Relaxed structures: HfTi2NbN4

Films of HfTi2NbN4 with (010) faces were cut to different thicknesses. Each has the bulk's composition, and bare surfaces. Indices refer to the conventional cell of the ordered crystal (C2/m). On the hexagonal axes of the simpler crystal in which Nb and Hf aren't told apart, (010) is of the type {11-20}. The in-plane lattice was held at the bulk's, and all atoms relaxed.

The (010) surface of HfTi2NbN4 (C2/m), 4.6 Å film, relaxed in PBEsol:
24
Lattice="5.3402 0 0 -1.7896 9.976 0 0 0 16.055" pbc="T T F"
Hf 0 0 6.529
N 1.821 1.29 6.535
N 0.045 3.697 6.539
N 3.506 6.28 6.54
N 1.73 8.686 6.535
Ti 3.585 2.432 6.681
Nb 1.774 4.988 6.714
Ti -0.036 7.543 6.681
Nb 2.67 0 8.028
N 4.503 1.243 8.027
Ti 0.927 2.511 8.028
N 2.717 3.62 8.028
Hf -0.895 4.988 8.028
N 0.834 6.356 8.027
Ti 2.624 7.465 8.027
N -0.953 8.733 8.028
Nb 1.776 4.988 9.341
Ti 3.586 2.433 9.374
Ti -0.034 7.544 9.374
Hf 0 0 9.526
N 1.821 1.29 9.52
N 0.044 3.696 9.515
N 3.505 6.279 9.516
N 1.73 8.686 9.52

The (010) surface of HfTi2NbN4 (C2/m), 6.1 Å film, relaxed in PBEsol:
32
Lattice="5.3402 0 0 -1.7896 9.976 0 0 0 17.5807" pbc="T T F"
Hf 0 0 6.54
N 0.024 3.679 6.531
N 3.527 6.297 6.531
N 1.814 1.268 6.554
N 1.736 8.708 6.553
Ti 3.596 2.475 6.72
Nb 1.775 4.988 6.714
Ti -0.045 7.501 6.72
Ti 0.944 2.497 7.898
Hf -0.895 4.988 7.94
Ti 2.606 7.479 7.897
Nb 2.67 0 8.016
N 4.493 1.262 7.977
N 2.696 3.641 8
N 0.855 6.335 8
N -0.942 8.714 7.977
Hf 0 0 9.641
N 1.75 1.347 9.581
N -0.047 3.726 9.603
Nb 1.775 4.988 9.564
N 3.598 6.25 9.603
N 1.801 8.629 9.581
Ti 3.501 2.491 9.683
Ti 0.049 7.485 9.683
Nb 2.67 0 10.867
Ti 0.85 2.513 10.861
Ti 2.701 7.463 10.861
N 4.421 1.309 11.049
N 2.631 3.72 11.027
Hf -0.895 4.988 11.041
N 0.92 6.256 11.027
N -0.871 8.667 11.049

The (010) surface of HfTi2NbN4 (C2/m), 7.6 Å film, relaxed in PBEsol:
40
Lattice="5.3402 0 0 -1.7896 9.976 0 0 0 19.1063" pbc="T T F"
Hf 0 0 6.542
N 1.801 1.304 6.524
N 0.012 3.691 6.539
N 3.539 6.285 6.539
N 1.749 8.672 6.524
Ti 3.571 2.455 6.714
Nb 1.775 4.988 6.706
Ti -0.021 7.521 6.714
Nb 2.67 0 7.884
Ti 0.917 2.531 7.884
Hf -0.895 4.988 7.944
Ti 2.634 7.445 7.884
N 4.487 1.276 8.001
N 2.685 3.652 8.019
N 0.866 6.324 8.019
N -0.936 8.7 8.001
Hf 0 0 9.553
N 1.797 1.286 9.553
Ti 3.53 2.423 9.553
N -0.005 3.672 9.553
Nb 1.775 4.988 9.553
N 3.556 6.304 9.553
Ti 0.02 7.553 9.553
N 1.754 8.69 9.553
N 4.487 1.276 11.106
N 2.685 3.652 11.088
N 0.866 6.324 11.088
N -0.936 8.7 11.106
Nb 2.67 0 11.222
Ti 0.917 2.531 11.222
Hf -0.895 4.988 11.162
Ti 2.634 7.445 11.222
Ti 3.571 2.455 12.392
Nb 1.775 4.988 12.4
Ti -0.021 7.521 12.392
Hf 0 0 12.565
N 1.801 1.304 12.582
N 0.012 3.691 12.567
N 3.539 6.285 12.567
N 1.749 8.672 12.582
